Relaxed structures: MgZnSe2

Biaxial strain was applied to MgZnSe2 in the (0001) plane. Positive strain is tensile. Indices refer to the conventional cell of the ordered crystal (R3m). On the cubic axes of the simpler crystal in which Mg and Zn aren't told apart, (0001) is of the type {111}. The atoms and the rest of the lattice relaxed, so that the only stress is the imposed one.

MgZnSe2 (R3m), relaxed in optPBE-vdW (VASP):
{"group": "R3m", "cell": {"a": 4.158, "c": 20.395}, "sites": [["Mg", "3a", 0, 0, 0.0003], ["Se", "3a", 0, 0, 0.3773], ["Se", "3a", 0, 0, 0.8728], ["Zn", "3a", 0, 0, 0.4997]]}

MgZnSe2 (R3m), -3% biaxial strain in the (0001) plane, relaxed in r2SCAN (VASP):
{"group": "R3m", "cell": {"a": 3.976, "c": 20.58}, "sites": [["Mg", "3a", 0, 0, 0.9984], ["Se", "3a", 0, 0, 0.3798], ["Se", "3a", 0, 0, 0.8735], ["Zn", "3a", 0, 0, 0.4984]]}

MgZnSe2 (R3m), -3% biaxial strain in the (0001) plane, relaxed in PBEsol (VASP):
{"group": "R3m", "cell": {"a": 3.961, "c": 20.588}, "sites": [["Mg", "3a", 0, 0, 0.998], ["Se", "3a", 0, 0, 0.3806], ["Se", "3a", 0, 0, 0.8731], ["Zn", "3a", 0, 0, 0.4985]]}

MgZnSe2 (R3m), -3% biaxial strain in the (0001) plane, relaxed in optPBE-vdW (VASP):
{"group": "R3m", "cell": {"a": 4.033, "c": 20.823}, "sites": [["Mg", "3a", 0, 0, 0.9986], ["Se", "3a", 0, 0, 0.3791], ["Se", "3a", 0, 0, 0.874], ["Zn", "3a", 0, 0, 0.4984]]}

MgZnSe2 (R3m), -1.5% biaxial strain in the (0001) plane, relaxed in r2SCAN (VASP):
{"group": "R3m", "cell": {"a": 4.038, "c": 20.36}, "sites": [["Mg", "3a", 0, 0, 0.9992], ["Se", "3a", 0, 0, 0.3789], ["Se", "3a", 0, 0, 0.8728], ["Zn", "3a", 0, 0, 0.4991]]}

MgZnSe2 (R3m), -1.5% biaxial strain in the (0001) plane, relaxed in PBEsol (VASP):
{"group": "R3m", "cell": {"a": 4.023, "c": 20.358}, "sites": [["Mg", "3a", 0, 0, 0.9989], ["Se", "3a", 0, 0, 0.3796], ["Se", "3a", 0, 0, 0.8724], ["Zn", "3a", 0, 0, 0.4992]]}

MgZnSe2 (R3m), -1.5% biaxial strain in the (0001) plane, relaxed in optPBE-vdW (VASP):
{"group": "R3m", "cell": {"a": 4.096, "c": 20.606}, "sites": [["Mg", "3a", 0, 0, 0.0005], ["Se", "3a", 0, 0, 0.1266], ["Se", "3a", 0, 0, 0.6218], ["Zn", "3a", 0, 0, 0.5009]]}

MgZnSe2 (R3m), +1.5% biaxial strain in the (0001) plane, relaxed in r2SCAN (VASP):
{"group": "R3m", "cell": {"a": 4.161, "c": 19.946}, "sites": [["Mg", "3a", 0, 0, 0.001], ["Se", "3a", 0, 0, 0.3772], ["Se", "3a", 0, 0, 0.8717], ["Zn", "3a", 0, 0, 0.5003]]}

MgZnSe2 (R3m), +1.5% biaxial strain in the (0001) plane, relaxed in PBEsol (VASP):
{"group": "R3m", "cell": {"a": 4.145, "c": 19.912}, "sites": [["Mg", "3a", 0, 0, 0.9993], ["Se", "3a", 0, 0, 0.1288], ["Se", "3a", 0, 0, 0.6223], ["Zn", "3a", 0, 0, 0.4995]]}

MgZnSe2 (R3m), +1.5% biaxial strain in the (0001) plane, relaxed in optPBE-vdW (VASP):
{"group": "R3m", "cell": {"a": 4.22, "c": 20.19}, "sites": [["Mg", "3a", 0, 0, 0.9988], ["Se", "3a", 0, 0, 0.1278], ["Se", "3a", 0, 0, 0.6236], ["Zn", "3a", 0, 0, 0.4997]]}

MgZnSe2 (R3m), +3% biaxial strain in the (0001) plane, relaxed in r2SCAN (VASP):
{"group": "R3m", "cell": {"a": 4.222, "c": 19.743}, "sites": [["Mg", "3a", 0, 0, 0.0018], ["Se", "3a", 0, 0, 0.3763], ["Se", "3a", 0, 0, 0.8712], ["Zn", "3a", 0, 0, 0.5009]]}

MgZnSe2 (R3m), +3% biaxial strain in the (0001) plane, relaxed in PBEsol (VASP):
{"group": "R3m", "cell": {"a": 4.206, "c": 19.693}, "sites": [["Mg", "3a", 0, 0, 0.0016], ["Se", "3a", 0, 0, 0.3768], ["Se", "3a", 0, 0, 0.8706], ["Zn", "3a", 0, 0, 0.5011]]}

MgZnSe2 (R3m), +3% biaxial strain in the (0001) plane, relaxed in optPBE-vdW (VASP):
{"group": "R3m", "cell": {"a": 4.283, "c": 19.989}, "sites": [["Mg", "3a", 0, 0, 0.998], ["Se", "3a", 0, 0, 0.1282], ["Se", "3a", 0, 0, 0.6244], ["Zn", "3a", 0, 0, 0.4993]]}

MgZnSe2 (R3m), +3% biaxial strain in the (0001) plane, other dimensions held, relaxed in r2SCAN (VASP):
{"group": "R3m", "cell": {"a": 4.222, "c": 20.148}, "sites": [["Mg", "3a", 0, 0, 0.0012], ["Se", "3a", 0, 0, 0.3771], ["Se", "3a", 0, 0, 0.8717], ["Zn", "3a", 0, 0, 0.5001]]}

MgZnSe2 (R3m), +3% biaxial strain in the (0001) plane, other dimensions held, relaxed in PBEsol (VASP):
{"group": "R3m", "cell": {"a": 4.206, "c": 20.135}, "sites": [["Mg", "3a", 0, 0, 0.001], ["Se", "3a", 0, 0, 0.3777], ["Se", "3a", 0, 0, 0.8711], ["Zn", "3a", 0, 0, 0.5003]]}

MgZnSe2 (R3m), +3% biaxial strain in the (0001) plane, other dimensions held, relaxed in optPBE-vdW (VASP):
{"group": "R3m", "cell": {"a": 4.283, "c": 20.396}, "sites": [["Mg", "3a", 0, 0, 0.9986], ["Se", "3a", 0, 0, 0.1277], ["Se", "3a", 0, 0, 0.6236], ["Zn", "3a", 0, 0, 0.4999]]}
